Relaxed structures: Mo3Si

In Mo3Si, every Si atom was replaced by Ga or Ge. Each began in the structure of Mo3Si, and the atoms and the lattice relaxed within its symmetry.

Mo3Ge (Pm-3n), held on the lattice of Mo3Si, relaxed in SCAN (VASP):
{"group": "Pm-3n", "cell": {"a": 4.88}, "sites": [["Ge", "2a", 0, 0, 0], ["Mo", "6c", 0, 0.5, 0.25]]}
